Relaxed structures: TiMo3Se2Te6

The amount of Sb in TiMo3Se2Te6 was varied, by putting it in place of one Mo atom (site 2 of 3) in cells of 36 and 24 atoms. In each cell the atoms and the lattice relaxed.

Sb substituting for Mo (site 2 of 3) in TiMo3Se2Te6 (P3m1), 11.1% Sb, relaxed in r2SCAN+rVV10 (VASP):
36
Lattice="0 -6.1659 -0.0019 -5.3475 -3.083 -0.0009 0 -0.0083 -27.9678" pbc="T T T"
Se -3.567 -8.222 -26.391
Se -1.779 -5.139 -26.39
Se 0 -2.064 -26.39
Mo -3.569 -4.116 -24.838
Mo 0 -4.113 -24.821
Mo -1.777 -1.033 -24.837
Te -1.795 -5.146 -23.03
Te -3.551 -2.063 -23.029
Te 0 -2.052 -23.013
Te 0 -4.477 -19.77
Te -1.991 -7.072 -19.274
Te -3.355 -3.989 -19.273
Mo -3.909 -8.081 -17.519
Mo -1.437 -4.998 -17.518
Sb 0 -2.321 -17.485
Te -2.001 -7.064 -15.757
Te -3.346 -3.981 -15.756
Te 0 -4.48 -15.259
Te -1.797 -5.136 -11.983
Te -3.549 -2.053 -11.982
Te 0 -2.039 -12.002
Ti -1.779 -7.189 -10.088
Ti -3.567 -4.106 -10.088
Ti 0 -4.103 -10.121
Se -3.57 -8.212 -8.608
Se -1.777 -5.129 -8.607
Se 0 -2.056 -8.606
Te -1.782 -7.192 -5.271
Te -3.564 -4.109 -5.27
Te 0 -4.108 -5.269
Mo -3.564 -8.219 -3.478
Mo -1.782 -5.136 -3.478
Mo 0 -2.052 -3.477
Te -3.565 -4.11 -1.691
Te 0 -4.111 -1.691
Te -1.781 -1.027 -1.69

Sb substituting for Mo (site 2 of 3) in TiMo3Se2Te6 (P3m1), 11.1% Sb, relaxed in rev-vdW-DF2 (VASP):
36
Lattice="0 -6.1422 -0.0014 -5.3282 -3.0711 -0.0007 0 -0.0061 -27.7256" pbc="T T T"
Se -3.553 -8.19 -26.203
Se -1.774 -5.119 -26.202
Se 0 -2.056 -26.204
Mo -3.559 -4.101 -24.635
Mo 0 -4.097 -24.616
Mo -1.768 -1.029 -24.634
Te -1.792 -5.128 -22.807
Te -3.535 -2.056 -22.806
Te 0 -2.044 -22.785
Te 0 -4.458 -19.655
Te -1.999 -7.032 -19.125
Te -3.328 -3.961 -19.124
Mo -3.929 -8.037 -17.352
Mo -1.398 -4.966 -17.352
Sb 0 -2.329 -17.324
Te -2.008 -7.022 -15.577
Te -3.32 -3.951 -15.576
Te 0 -4.461 -15.041
Te -1.798 -5.125 -11.908
Te -3.529 -2.054 -11.908
Te 0 -2.032 -11.935
Ti -3.556 -4.095 -9.987
Ti 0 -4.09 -10.043
Ti -1.771 -1.024 -9.986
Se -3.56 -8.18 -8.503
Se -1.767 -5.109 -8.502
Se 0 -2.054 -8.5
Te -1.776 -7.164 -5.266
Te -3.551 -4.093 -5.265
Te 0 -4.094 -5.26
Mo -1.78 -5.12 -3.451
Mo -3.547 -2.049 -3.45
Mo 0 -2.041 -3.453
Te 0 -4.09 -1.656
Te -1.774 -7.163 -1.643
Te -3.553 -4.092 -1.642

Sb substituting for Mo (site 2 of 3) in TiMo3Se2Te6 (P3m1), 16.7% Sb, relaxed in r2SCAN+rVV10 (VASP):
24
Lattice="3.5586 0 0 -1.7793 -3.0819 0 0 0 -55.7814" pbc="T T T"
Se 0 -2.055 -54.022
Mo 1.779 -1.027 -52.462
Te 0 -2.055 -50.654
Te 1.779 -1.027 -47.156
Mo 0 -2.055 -45.368
Te 1.779 -1.027 -43.572
Te 0 -2.055 -40.042
Ti 1.779 -1.027 -38.151
Se 0 -2.055 -36.658
Te 1.779 -1.027 -33.316
Mo 0 -2.055 -31.522
Te 1.779 -1.027 -29.734
Se 0 -2.055 -26.45
Mo 1.779 -1.027 -24.887
Te 0 -2.055 -23.081
Te 1.779 -1.027 -19.632
Sb 0 -2.055 -17.413
Te 1.779 -1.027 -15.221
Te 0 -2.055 -11.796
Ti 1.779 -1.027 -9.909
Se 0 -2.055 -8.417
Te 1.779 -1.027 -5.095
Mo 0 -2.055 -3.303
Te 1.779 -1.027 -1.515

Sb substituting for Mo (site 2 of 3) in TiMo3Se2Te6 (P3m1), 16.7% Sb, relaxed in rev-vdW-DF2 (VASP):
24
Lattice="3.543 0 0 -1.7715 -3.0684 0 0 0 -55.3115" pbc="T T T"
Se 0 -2.046 -53.59
Mo 1.772 -1.023 -52.014
Te 0 -2.046 -50.183
Te 1.772 -1.023 -46.786
Mo 0 -2.046 -44.978
Te 1.772 -1.023 -43.161
Te 0 -2.046 -39.744
Ti 1.772 -1.023 -37.829
Se 0 -2.046 -36.324
Te 1.772 -1.023 -33.084
Mo 0 -2.046 -31.271
Te 1.772 -1.023 -29.464
Se 0 -2.046 -26.283
Mo 1.772 -1.023 -24.704
Te 0 -2.046 -22.876
Te 1.772 -1.023 -19.533
Sb 0 -2.046 -17.248
Te 1.772 -1.023 -15.007
Te 0 -2.046 -11.719
Ti 1.772 -1.023 -9.814
Se 0 -2.046 -8.308
Te 1.772 -1.023 -5.085
Mo 0 -2.046 -3.271
Te 1.772 -1.023 -1.464
